Relaxed structures: GeSi7

One point defect at a time was put into GeSi7: Ge-on-Si antisite (site 1 of 4); Ge vacancy; Ge interstitial. The perfect cell has 64 atoms. Its lattice was held, and the atoms relaxed.

A neutral Ge-on-Si antisite (site 1 of 4) in GeSi7 (P-4m2), 64-atom cell, relaxed in r2SCAN:
{"group": "Fmm2", "cell": {"a": 15.481, "b": 15.481, "c": 21.841}, "sites": [["Ge", "4a", 0, 0, 0.3759], ["Ge", "16e", 0.125, 0.1249, 0.75], ["Ge", "16e", 0.1252, 0.1253, 0.2497], ["Si", "4a", 0, 0, 0.124], ["Si", "4a", 0, 0, 0.6241], ["Si", "4a", 0, 0, 0.8759], ["Si", "8b", 0.25, 0.25, 0.1241], ["Si", "8b", 0.25, 0.25, 0.3759], ["Si", "8c", 0, 0.1247, 0.8142], ["Si", "8c", 0, 0.1249, 0.562], ["Si", "8c", 0, 0.1251, 0.062], ["Si", "8c", 0, 0.1268, 0.3133], ["Si", "8c", 0, 0.2495, 0.8759], ["Si", "8c", 0, 0.2499, 0.6241], ["Si", "8d", 0.1247, 0, 0.938], ["Si", "8d", 0.1249, 0, 0.1858], ["Si", "8d", 0.1251, 0, 0.6858], ["Si", "8d", 0.1268, 0, 0.4389], ["Si", "8d", 0.2496, 0, 0.8759], ["Si", "8d", 0.2499, 0, 0.1241], ["Si", "16e", 0.1249, 0.125, 0], ["Si", "16e", 0.125, 0.25, 0.438], ["Si", "16e", 0.1251, 0.2497, 0.6857], ["Si", "16e", 0.1253, 0.1252, 0.5003], ["Si", "16e", 0.2497, 0.1251, 0.0621], ["Si", "16e", 0.25, 0.125, 0.3142]]}

A neutral Ge-on-Si antisite (site 1 of 4) in GeSi7 (P-4m2), 64-atom cell, relaxed in PBEsol:
{"group": "Fmm2", "cell": {"a": 15.46, "b": 15.46, "c": 21.791}, "sites": [["Ge", "4a", 0, 0, 0.376], ["Ge", "16e", 0.125, 0.1249, 0.75], ["Ge", "16e", 0.1253, 0.1253, 0.2497], ["Si", "4a", 0, 0, 0.1239], ["Si", "4a", 0, 0, 0.6241], ["Si", "4a", 0, 0, 0.876], ["Si", "8b", 0.25, 0.25, 0.124], ["Si", "8b", 0.25, 0.25, 0.376], ["Si", "8c", 0, 0.1247, 0.8143], ["Si", "8c", 0, 0.1249, 0.562], ["Si", "8c", 0, 0.1251, 0.062], ["Si", "8c", 0, 0.1269, 0.3134], ["Si", "8c", 0, 0.2495, 0.876], ["Si", "8c", 0, 0.2499, 0.624], ["Si", "8d", 0.1247, 0, 0.938], ["Si", "8d", 0.1249, 0, 0.1857], ["Si", "8d", 0.1251, 0, 0.6857], ["Si", "8d", 0.1269, 0, 0.439], ["Si", "8d", 0.2495, 0, 0.876], ["Si", "8d", 0.2499, 0, 0.124], ["Si", "16e", 0.1249, 0.125, 0], ["Si", "16e", 0.125, 0.25, 0.438], ["Si", "16e", 0.1251, 0.2497, 0.6856], ["Si", "16e", 0.1253, 0.1252, 0.5003], ["Si", "16e", 0.2497, 0.1251, 0.0621], ["Si", "16e", 0.25, 0.125, 0.3143]]}

A neutral Ge vacancy in GeSi7 (P-4m2), 64-atom cell, spin-polarized, relaxed in r2SCAN:
{"group": "I-42m", "cell": {"a": 10.947, "c": 21.841}, "sites": [["Ge", "2b", 0, 0, 0.5], ["Ge", "4c", 0, 0.5, 0], ["Ge", "8i", 0.2364, 0.2364, 0.0023], ["Si", "4d", 0, 0.5, 0.25], ["Si", "4e", 0, 0, 0.2508], ["Si", "8i", 0.0999, 0.0999, 0.0656], ["Si", "8i", 0.1249, 0.1249, 0.3125], ["Si", "8i", 0.127, 0.127, 0.8096], ["Si", "8i", 0.1298, 0.1298, 0.5639], ["Si", "8i", 0.2485, 0.2485, 0.2484], ["Si", "16j", 0.0009, 0.2508, 0.375], ["Si", "16j", 0.0024, 0.2468, 0.8736], ["Si", "16j", 0.1241, 0.3743, 0.1869], ["Si", "16j", 0.1244, 0.3718, 0.9367]]}

A neutral Ge vacancy in GeSi7 (P-4m2), 64-atom cell, spin-polarized, relaxed in PBEsol:
{"group": "I-42m", "cell": {"a": 10.932, "c": 21.791}, "sites": [["Ge", "2b", 0, 0, 0.5], ["Ge", "4c", 0, 0.5, 0], ["Ge", "8i", 0.2345, 0.2345, 0.0028], ["Si", "4d", 0, 0.5, 0.25], ["Si", "4e", 0, 0, 0.2506], ["Si", "8i", 0.094, 0.094, 0.0638], ["Si", "8i", 0.1249, 0.1249, 0.3124], ["Si", "8i", 0.1272, 0.1272, 0.8096], ["Si", "8i", 0.1305, 0.1305, 0.564], ["Si", "8i", 0.2484, 0.2484, 0.2482], ["Si", "16j", 0.0011, 0.2509, 0.375], ["Si", "16j", 0.002, 0.2452, 0.8743], ["Si", "16j", 0.1238, 0.3737, 0.1866], ["Si", "16j", 0.1244, 0.3713, 0.9367]]}

A neutral Ge interstitial in GeSi7 (P-4m2), 64-atom cell, relaxed in r2SCAN:
{"group": "I-42m", "cell": {"a": 10.947, "c": 21.841}, "sites": [["Ge", "2a", 0, 0, 0], ["Ge", "8f", 0, 0.2566, 0], ["Ge", "8g", 0, 0.2494, 0.5], ["Si", "4e", 0, 0, 0.1284], ["Si", "4e", 0, 0, 0.3737], ["Si", "8h", 0, 0.5, 0.1265], ["Si", "8i", 0.1234, 0.1234, 0.4359], ["Si", "8i", 0.1249, 0.1249, 0.6882], ["Si", "8i", 0.1262, 0.1262, 0.1887], ["Si", "8i", 0.1317, 0.1317, 0.9316], ["Si", "8i", 0.2435, 0.2435, 0.371], ["Si", "8i", 0.2497, 0.2497, 0.6266], ["Si", "16j", 0.0015, 0.2499, 0.7503], ["Si", "16j", 0.1233, 0.3747, 0.3112], ["Si", "16j", 0.1236, 0.3729, 0.5655]]}

A neutral Ge interstitial in GeSi7 (P-4m2), 64-atom cell, relaxed in PBEsol:
{"group": "I-42m", "cell": {"a": 10.932, "c": 21.791}, "sites": [["Ge", "2a", 0, 0, 0], ["Ge", "8f", 0, 0.2562, 0], ["Ge", "8g", 0, 0.2497, 0.5], ["Si", "4e", 0, 0, 0.1281], ["Si", "4e", 0, 0, 0.3736], ["Si", "8h", 0, 0.5, 0.1266], ["Si", "8i", 0.1233, 0.1233, 0.4359], ["Si", "8i", 0.1248, 0.1248, 0.6882], ["Si", "8i", 0.1261, 0.1261, 0.1886], ["Si", "8i", 0.1325, 0.1325, 0.9313], ["Si", "8i", 0.2428, 0.2428, 0.3705], ["Si", "8i", 0.2496, 0.2496, 0.6268], ["Si", "16j", 0.0016, 0.2497, 0.7504], ["Si", "16j", 0.1231, 0.3747, 0.311], ["Si", "16j", 0.1237, 0.373, 0.5656]]}
